Tetragonal Ti2TaIr from first principles

Ti2TaIr was built from Ti2TaIr (Ama2) by relaxing it anew from a structure of space group P4/mmm.

Method
VASP relaxed the cell in r2SCAN, with PBE PAW potentials (Ti_sv, Ta_pv, Ir), a 450 eV cutoff, Gaussian smearing of 0.1 eV. That geometry also served for RPA@r2SCAN (VASP). A copy was also relaxed with PBEsol (VASP) and the machine-learned potential PET-MAD-S 1.6.

Computing times, on virtual CPUs of a shared AMD EPYC server
Method | k-points | One run
r2SCAN (VASP) | 12×12×6 | not given
r2SCAN (GPAW) | 12×12×6 | 2 min on 6 CPUs
PBEsol (VASP) | 12×12×6 | not given
SCAN (VASP) | 12×12×6 | not given
RPA@r2SCAN (VASP) | n/a | not given
PET-MAD-S 1.6 | n/a | under 1 s on 1 CPU
One run is the wall time to compute the 4-atom cell from scratch, at fixed geometry with those k-points, plus any analysis of its bands, orbitals and charges, which differs between methods. The RPA's time for a cell covers about twenty starts of its program, on the primitive cell and several k-meshes, which count as one run.

The RPA's numerical error is about 5 meV per atom in a crystal with a clear gap and 15 in one without, or at times three times that, so it doesn't resolve smaller differences. The Fermi velocity is from interpolated bands, which at times puts it 10 to 20% too low. The density of states is a broadened average over interpolated bands, and can be 20% or more from the value at the Fermi level itself.

Properties
Property | Method and value
Formation energy (eV/atom) | r2SCAN gives −0.552, PBEsol gives −0.499, RPA@r2SCAN gives −0.487, PET-MAD-S 1.6 gives −0.545
Volume per atom (Å³) | r2SCAN gives 16.07, PBEsol gives 15.61, PET-MAD-S 1.6 gives 16.04
Bulk modulus (GPa) | PET-MAD-S 1.6 gives 162
Density of states at E_F (states/eV per atom) | r2SCAN gives 0.80, PBEsol gives 0.90
Mean Fermi velocity (10⁵ m/s) | r2SCAN gives 3.8, PBEsol gives 3.7

It has no band gap in r2SCAN, and the states at the Fermi level are mainly Ti d and Ta d.

Stability
At 0 K, PET-MAD-S 1.6 finds no imaginary vibration in a supercell of 16 atoms. In r2SCAN another structure, of space group Ama2, lies 59 meV/atom lower. In RPA@r2SCAN (VASP), at the r2SCAN geometry, another structure, of space group Ama2, lies 46 meV/atom lower. Between two structures, the frozen 4f shell of Ta can add up to 5 meV per atom for each 1% by which their volumes differ.

Structure
The crystal is tetragonal (P4/mmm). Its primitive cell in extended XYZ format, in Å:
4
Lattice="3.0986 0 0 0 3.0986 0 0 0 6.6934" pbc="T T T"
Ti 0 0 1.775
Ti 0 0 4.918
Ta 1.549 1.549 0
Ir 1.549 1.549 3.347